Relaxed structures: TaSi2

In TaSi2, one Si atom in 18 was replaced by Al, Ge or As. All runs used one cell of 27 atoms, in which the atoms and the lattice relaxed.

Al substituting for Si in TaSi2 (P3212), 1 in 18, relaxed in r2SCAN (VASP):
27
Lattice="-2.3975 -4.1485 6.5835 4.7846 0 6.5797 -2.3975 4.1485 6.5835" pbc="T T T"
Si -0.007 -1.318 3.29
Si 0.031 1.338 3.306
Ta -1.2 -2.079 5.481
Si 1.126 -0.65 5.48
Si -1.138 0.652 5.496
Ta 1.216 -2.083 7.619
Si -1.242 -3.469 7.691
Si -1.142 -0.657 7.683
Si 3.651 -0.646 7.671
Si 1.128 0.628 7.705
Ta -1.196 2.082 7.677
Al -0.005 -1.345 9.873
Ta -2.432 0.023 9.865
Ta 2.421 0.023 9.881
Si -0.005 1.313 9.873
Ta -0.005 4.096 9.873
Si -1.139 0.628 12.042
Si 1.231 -3.469 12.056
Ta -1.226 -2.083 12.128
Si 1.132 -0.657 12.063
Si -3.662 -0.646 12.076
Ta 1.185 2.082 12.07
Ta 1.189 -2.079 14.266
Si -1.136 -0.65 14.266
Si 1.127 0.652 14.251
Si -0.041 1.338 16.441
Si -0.004 -1.318 16.457

Al substituting for Si in TaSi2 (P3212), 1 in 18, relaxed in PBEsol (GPAW):
27
Lattice="-2.39 -4.1356 6.594 4.7679 0 6.5896 -2.39 4.1356 6.594" pbc="T T T"
Si -0.007 -1.322 3.295
Si 0.028 1.34 3.312
Ta -1.197 -2.073 5.49
Si 1.13 -0.654 5.488
Si -1.144 0.656 5.505
Ta 1.21 -2.076 7.633
Si -1.231 -3.456 7.702
Si -1.148 -0.659 7.695
Si 3.63 -0.65 7.683
Si 1.134 0.633 7.715
Ta -1.193 2.075 7.69
Al -0.006 -1.346 9.889
Ta -2.425 0.022 9.881
Ta 2.412 0.022 9.896
Si -0.006 1.317 9.889
Ta -0.006 4.083 9.889
Si 1.219 -3.456 12.075
Ta -1.222 -2.076 12.144
Si 1.136 -0.659 12.083
Si -3.642 -0.65 12.094
Si -1.146 0.633 12.062
Ta 1.18 2.075 12.087
Ta 1.184 -2.073 14.287
Si -1.142 -0.654 14.289
Si 1.132 0.656 14.272
Si -0.005 -1.322 16.482
Si -0.04 1.34 16.466

Ge substituting for Si in TaSi2 (P3212), 1 in 18, relaxed in r2SCAN (VASP):
27
Lattice="-2.397 -4.1506 6.5716 4.7886 0 6.5696 -2.397 4.1506 6.5716" pbc="T T T"
Si -0.003 -1.319 3.286
Si -0.012 1.302 3.293
Ta -1.204 -2.075 5.474
Si 1.133 -0.655 5.474
Si -1.141 0.662 5.475
Ta 1.208 -2.078 7.644
Si -1.156 -0.641 7.641
Si -1.257 -3.495 7.666
Si 3.653 -0.652 7.664
Si 1.138 0.651 7.671
Ta -1.197 2.079 7.665
Ge -0.003 -1.339 9.856
Ta -2.41 0.003 9.854
Ta 2.404 0.003 9.858
Si -0.003 1.342 9.856
Ta -0.003 4.132 9.856
Si 1.252 -3.495 12.047
Si -3.659 -0.652 12.048
Si -1.143 0.651 12.042
Ta 1.192 2.079 12.048
Ta -1.214 -2.078 12.068
Si 1.151 -0.641 12.072
Ta 1.199 -2.075 14.239
Si -1.139 -0.655 14.239
Si 1.135 0.662 14.238
Si -0.002 -1.319 16.427
Si 0.006 1.302 16.42

Ge substituting for Si in TaSi2 (P3212), 1 in 18, relaxed in PBEsol (GPAW):
27
Lattice="-2.3885 -4.1369 6.5812 4.7727 0 6.5796 -2.3885 4.1369 6.5812" pbc="T T T"
Si -0.003 -1.323 3.291
Si -0.011 1.307 3.297
Ta -1.199 -2.069 5.482
Si 1.138 -0.658 5.483
Si -1.144 0.665 5.483
Si -1.245 -3.478 7.678
Ta 1.203 -2.072 7.657
Si 3.633 -0.655 7.676
Si -1.16 -0.645 7.653
Si 1.142 0.654 7.683
Ta -1.193 2.072 7.677
Ge -0.002 -1.341 9.871
Ta -2.4 0.003 9.869
Ta 2.396 0.003 9.873
Si -0.002 1.344 9.871
Ta -0.002 4.119 9.871
Si 1.24 -3.478 12.064
Ta -1.208 -2.072 12.085
Si -3.637 -0.655 12.066
Si 1.155 -0.645 12.089
Si -1.146 0.654 12.059
Ta 1.189 2.072 12.065
Ta 1.195 -2.069 14.26
Si -1.142 -0.658 14.259
Si 1.139 0.665 14.259
Si 0.006 1.307 16.445
Si -0.001 -1.323 16.451

As substituting for Si in TaSi2 (P3212), 1 in 18, relaxed in r2SCAN (VASP):
27
Lattice="-2.3928 -4.1502 6.5732 4.7907 0 6.575 -2.3928 4.1502 6.5732" pbc="T T T"
Si -0.003 -1.32 3.288
Si -0.034 1.281 3.288
Ta -1.2 -2.076 5.475
Si 1.14 -0.663 5.478
Si -1.141 0.67 5.466
Si -1.177 -0.628 7.61
Si -1.26 -3.507 7.662
Ta 1.205 -2.078 7.672
Si 3.655 -0.66 7.673
Si 1.149 0.664 7.663
Ta -1.192 2.075 7.67
Ta 0.003 -4.147 9.861
As 0.003 -1.319 9.861
Ta -2.388 -0.013 9.864
Ta 2.394 -0.013 9.858
Si 0.003 1.377 9.861
Ta -1.199 -2.078 12.05
Si -3.65 -0.66 12.049
Si 1.266 -3.507 12.059
Si 1.182 -0.628 12.111
Si -1.144 0.664 12.058
Ta 1.197 2.075 12.051
Ta 1.205 -2.076 14.246
Si -1.135 -0.663 14.244
Si 1.146 0.67 14.256
Si 0.008 -1.32 16.434
Si 0.039 1.281 16.433

As substituting for Si in TaSi2 (P3212), 1 in 18, relaxed in PBEsol (GPAW):
27
Lattice="-2.3856 -4.1369 6.5781 4.777 0 6.5802 -2.3856 4.1369 6.5781" pbc="T T T"
Si -0.002 -1.325 3.29
Si -0.031 1.288 3.29
Ta -1.196 -2.069 5.479
Si 1.144 -0.665 5.482
Si -1.143 0.672 5.47
Si -1.177 -0.633 7.62
Si -1.249 -3.489 7.668
Ta 1.2 -2.072 7.678
Si 3.637 -0.662 7.679
Si 1.153 0.665 7.67
Ta -1.188 2.068 7.675
Ta 0.003 -4.132 9.868
As 0.003 -1.322 9.868
Ta -2.38 -0.013 9.87
Ta 2.386 -0.013 9.867
Si 0.003 1.376 9.868
Si 1.254 -3.489 12.068
Ta -1.194 -2.072 12.059
Si -3.631 -0.662 12.058
Si 1.183 -0.633 12.117
Si -1.147 0.665 12.066
Ta 1.194 2.068 12.061
Ta 1.202 -2.069 14.257
Si -1.138 -0.665 14.254
Si 1.149 0.672 14.266
Si 0.008 -1.325 16.446
Si 0.037 1.288 16.446
